Relaxed structures: AgNi2GaF8

One point defect at a time was put into AgNi2GaF8: F vacancy (3-fold site); Ni vacancy; Ag-on-Ni antisite. The perfect cell has 24 atoms. Its lattice was held, and the atoms relaxed.

AgNi2GaF8 (Cmmm), spin-polarized, relaxed in r2SCAN:
{"group": "Cmmm", "cell": {"a": 6.648, "b": 6.796, "c": 6.476}, "sites": [["Ag", "2a", 0, 0, 0], ["F", "4i", 0, 0.3287, 0], ["F", "4j", 0, 0.292, 0.5], ["F", "8o", 0.2035, 0, 0.2993], ["Ga", "2d", 0, 0, 0.5], ["Ni", "4l", 0, 0.5, 0.2527]]}

AgNi2GaF8 (Cmmm), spin-polarized, relaxed in PBEsol:
{"group": "Cmmm", "cell": {"a": 6.666, "b": 6.758, "c": 6.455}, "sites": [["Ag", "2a", 0, 0, 0], ["F", "4i", 0, 0.3273, 0], ["F", "4j", 0, 0.2937, 0.5], ["F", "8o", 0.2031, 0, 0.2957], ["Ga", "2d", 0, 0, 0.5], ["Ni", "4l", 0, 0.5, 0.2529]]}

A neutral F vacancy (3-fold site) in AgNi2GaF8 (Cmmm), 24-atom cell, spin-polarized, relaxed in r2SCAN:
{"group": "Imm2", "cell": {"a": 6.648, "b": 12.952, "c": 6.796}, "sites": [["Ag", "4d", 0, 0.2509, 0.9927], ["F", "2a", 0, 0, 0.3051], ["F", "2b", 0, 0.5, 0.2954], ["F", "2b", 0, 0.5, 0.7116], ["F", "4d", 0, 0.253, 0.666], ["F", "4d", 0, 0.2585, 0.3195], ["F", "8e", 0.1993, 0.0981, 0.9916], ["F", "8e", 0.2057, 0.401, 0.0084], ["Ga", "2a", 0, 0, 0.0311], ["Ga", "2b", 0, 0.5, 0.0041], ["Ni", "4d", 0, 0.1252, 0.4987], ["Ni", "4d", 0, 0.3778, 0.4963]]}

A neutral F vacancy (3-fold site) in AgNi2GaF8 (Cmmm), 24-atom cell, spin-polarized, relaxed in PBEsol:
{"group": "Imm2", "cell": {"a": 6.666, "b": 12.91, "c": 6.758}, "sites": [["Ag", "4d", 0, 0.2515, 0.989], ["F", "2a", 0, 0, 0.3147], ["F", "2b", 0, 0.5, 0.2973], ["F", "2b", 0, 0.5, 0.7128], ["F", "4d", 0, 0.2535, 0.6641], ["F", "4d", 0, 0.2602, 0.3146], ["F", "8e", 0.1974, 0.0989, 0.9919], ["F", "8e", 0.2075, 0.3999, 0.0119], ["Ga", "2a", 0, 0, 0.0385], ["Ga", "2b", 0, 0.5, 0.0046], ["Ni", "4d", 0, 0.1291, 0.4922], ["Ni", "4d", 0, 0.3788, 0.4952]]}

A neutral F vacancy (3-fold site) in AgNi2GaF8 (Cmmm), 24-atom cell, spin-polarized, relaxed in HSE06:
{"group": "Imm2", "cell": {"a": 6.687, "b": 13.032, "c": 6.863}, "sites": [["Ag", "4d", 0, 0.251, 0.0063], ["F", "2a", 0, 0, 0.6975], ["F", "2b", 0, 0.5, 0.2894], ["F", "2b", 0, 0.5, 0.7052], ["F", "4d", 0, 0.2528, 0.3345], ["F", "4d", 0, 0.2578, 0.678], ["F", "8e", 0.1984, 0.0974, 0.0074], ["F", "8e", 0.2044, 0.4017, 0.9939], ["Ga", "2a", 0, 0, 0.9681], ["Ga", "2b", 0, 0.5, 0.9967], ["Ni", "4d", 0, 0.1236, 0.4991], ["Ni", "4d", 0, 0.377, 0.5041]]}

A neutral Ni vacancy in AgNi2GaF8 (Cmmm), 24-atom cell, spin-polarized, relaxed in r2SCAN:
23
Lattice="6.6478 0 0 0 -6.7959 0 -3.3239 3.398 -6.4761" pbc="T T T"
F 3.324 -1.228 -6.46
F 3.324 1.228 -6.46
Ag 3.324 -3.398 -6.398
Ni 3.324 0 -4.795
F -2.021 -3.398 -4.557
F 2.021 -3.398 -4.557
F -1.316 0 -4.583
F 1.316 0 -4.583
Ga 3.324 -3.398 -3.291
F 3.324 -1.357 -3.248
Ga 0 0 -3.179
F 3.324 1.357 -3.248
F 0 -4.934 -3.014
F 0 -1.862 -3.014
F 2.004 -3.398 -1.905
F 4.644 -3.398 -1.905
Ni 0 -3.398 -1.765
F 1.35 0 -1.806
F 5.297 0 -1.806
Ni 3.324 0 -1.667
F 3.324 -5.449 -0.301
F 3.324 -1.347 -0.301
Ag 3.324 -3.398 -0.037

A neutral Ni vacancy in AgNi2GaF8 (Cmmm), 24-atom cell, spin-polarized, relaxed in PBEsol:
23
Lattice="6.6659 0 0 0 -6.7581 0 -3.333 3.3791 -6.4551" pbc="T T T"
F 3.333 -1.179 -6.452
F 3.333 1.179 -6.452
Ag 3.333 -3.379 -6.372
Ni 3.333 0 -4.81
F -1.32 0 -4.568
F 1.32 0 -4.568
F -2.02 -3.379 -4.536
F 2.02 -3.379 -4.536
Ga 3.333 -3.379 -3.275
F 3.333 -1.322 -3.239
Ga 0 0 -3.155
F 3.333 1.322 -3.239
F 0 -4.889 -2.976
F 0 -1.869 -2.976
F 2.001 -3.379 -1.884
F 4.665 -3.379 -1.884
F 1.38 0 -1.784
F 5.286 0 -1.784
Ni 0 -3.379 -1.706
Ni 3.333 0 -1.69
F 3.333 -5.444 -0.363
F 3.333 -1.314 -0.363
Ag 3.333 -3.379 -0.025

A neutral Ag-on-Ni antisite in AgNi2GaF8 (Cmmm), 24-atom cell, spin-polarized, relaxed in r2SCAN:
24
Lattice="6.6478 0 0 0 -6.7959 0 -3.3239 3.398 -6.4761" pbc="T T T"
Ag -0.176 0.083 -6.457
Ag -2.938 3.37 -6.45
F -3.242 -1.202 -6.441
F 3.2 1.166 -6.44
Ag 0.119 -3.105 -4.93
Ni 3.249 -0.028 -4.829
F 2.257 -3.312 -4.679
F 1.237 -0.177 -4.558
F -1.392 0.084 -4.5
F -1.933 -3.691 -4.373
F 3.453 -1.433 -3.282
F 3.164 1.356 -3.291
Ga 3.349 -3.437 -3.193
Ga -0.062 0.02 -3.148
F 0.137 -4.905 -3.016
F -0.235 -1.89 -2.969
F 1.932 -3.247 -1.995
F 1.377 -0.218 -1.961
F 4.602 -3.531 -1.793
Ni 3.334 0 -1.79
F 5.301 0.167 -1.783
Ni -0.052 -3.423 -1.607
F 2.974 -5.436 -0.477
F 3.375 -1.19 -0.281

A neutral Ag-on-Ni antisite in AgNi2GaF8 (Cmmm), 24-atom cell, spin-polarized, relaxed in PBEsol:
24
Lattice="6.6659 0 0 0 -6.7581 0 -3.333 3.3791 -6.4551" pbc="T T T"
F -3.219 -1.208 -6.424
Ag -0.108 0.089 -6.421
F 3.163 1.139 -6.418
Ag -3.057 3.33 -6.426
Ag 0.059 -3.065 -4.936
Ni 3.277 -0.041 -4.824
F 2.194 -3.285 -4.607
F 1.266 -0.183 -4.545
F -1.38 0.071 -4.515
F -1.984 -3.67 -4.389
F 3.464 -1.405 -3.257
F 3.175 1.322 -3.28
Ga 3.341 -3.418 -3.165
Ga -0.049 0.024 -3.139
F 0.142 -4.854 -3.024
F -0.214 -1.893 -2.951
F 1.945 -3.236 -1.922
F 1.381 -0.193 -1.917
F 4.638 -3.508 -1.792
Ni 3.338 0.002 -1.8
F 5.302 0.173 -1.791
Ni -0.04 -3.411 -1.593
F 3.075 -5.403 -0.513
F 3.411 -1.169 -0.322
